Crystal record: AlIn3AsSb3 (Amm2)

AlIn3AsSb3 was derived from Ga4AsSb3 (Amm2; itself made from GaSb by substitution) by replacing Ga by Al, then replacing 75% of the Al by In in an ordered pattern.

PBEsol: plane-wave DFT (our DFT code), gave the structure
PET-OMAD-S: machine-learned potential, relaxed for itself

Computing times, on virtual CPUs of a shared Intel Xeon (Granite Rapids) server
Method | k-points | One run
PBEsol (our DFT code) | 6×4×4 | 93 s on 1 CPU
PBE0 (VASP) | 3×2×2 | not given
PET-OMAD-S | n/a | under 1 s on 1 CPU
One run is the wall time to compute the 8-atom cell from scratch, at fixed geometry with those k-points, plus any analysis of its bands, orbitals and charges, which differs between methods.

The crystal is orthorhombic (Amm2). Its primitive cell in JSON:
{"lattice_angstrom": [[4.4538, 0.0, 0.0], [0.0, 4.4805, 6.3118], [0.0, -4.4805, 6.3118]], "species": ["In", "In", "In", "Al", "As", "Sb", "Sb", "Sb"], "fractional": [[0.0, 0.4845, 0.0065], [0.5, 0.4977, 0.4977], [0.0, 0.0065, 0.4845], [0.5, 0.0097, 0.0097], [0.0, 0.1163, 0.1163], [0.5, 0.64, 0.1192], [0.0, 0.6262, 0.6262], [0.5, 0.1192, 0.64]]}

Al has 2 As at 2.60 and 2 Sb at 2.70 Å.

At 0 K, PBEsol finds no imaginary vibration at the zone centre. Its PBEsol energy of mixing from Al4AsSb3 and In4AsSb3 in the Amm2 structure is +21 meV/atom.

Property | PBEsol | PET-OMAD-S
Formation energy (eV/atom) | −0.086 | −0.093
Volume per atom (Å³) | 31.49 | 31.47
Bulk modulus (GPa) | 47 | 44

It has no band gap in PBEsol.